Computed properties of In4Al2NSb3As2 (Pm)

This crystal was derived from In4Al2NP5 (Pm; itself made from InP by substitution) by replacing P by Sb, then replacing 40% of the Sb by As in an ordered pattern.

r2SCAN: meta-GGA DFT (our DFT code), gave the structure
HSE06: hybrid DFT (our DFT code), relaxed for itself
PBEsol: plane-wave DFT (our DFT code), relaxed for itself

Computing times, on virtual CPUs of a shared AMD EPYC server
Method | k-points | One run
r2SCAN (our DFT code) | 4×8×3 | 2.8 min on 1 CPU
PBEsol (our DFT code) | 4×8×3 | 2.3 min on 1 CPU
mBEEF (VASP) | 4×8×3 | not given
r2SCAN+D4 (VASP) | 4×8×3 | not given
HSE06 (our DFT code) | 4×8×3 | 1.7 min on 6 CPUs
HSEsol (our DFT code) | 4×8×3 | 1.7 min on 6 CPUs
One run is the wall time to compute the 12-atom cell from scratch, at fixed geometry with those k-points, plus any analysis of its bands, orbitals and charges, which differs between methods.

data_In4Al2NSb3As2
_symmetry_space_group_name_H-M 'Pm'
_symmetry_Int_Tables_number 6
_cell_length_a 7.392
_cell_length_b 4.228
_cell_length_c 10.358
_cell_angle_alpha 90
_cell_angle_beta 90.33
_cell_angle_gamma 90
loop_
_atom_site_label
_atom_site_fract_x
_atom_site_fract_y
_atom_site_fract_z
N1 0.6694 0 0.0799
Al1 0.3563 0 0.692
Al2 0.8122 0.5 0.6453
As1 0.5164 0.5 0.7593
Sb1 0.9937 0 0.7326
As2 0.8099 0.5 0.4066
Sb2 0.3518 0 0.4366
Sb3 0.1722 0.5 0.0846
In1 0.9468 0 0.0039
In2 0.552 0.5 0.0181
In3 0.1477 0.5 0.3505
In4 0.6716 0 0.2907

Al has 2 As at 2.47 to 2.52 and 2 Sb at 2.64 to 2.72 Å.

Property | Method and value
Formation energy (eV/atom) | r2SCAN gives −0.180, HSE06 gives −0.135, PBEsol gives −0.037
Volume per atom (Å³) | r2SCAN gives 26.97, HSE06 gives 26.86, PBEsol gives 26.61
Bulk modulus (GPa) | PBEsol gives 57
Shear modulus (GPa) | PBEsol gives 25
Debye temperature from elasticity (K) | PBEsol gives 240

It has no band gap in r2SCAN. It has none in HSE06 or HSEsol either.

At 0 K, r2SCAN finds no imaginary vibration at the zone centre.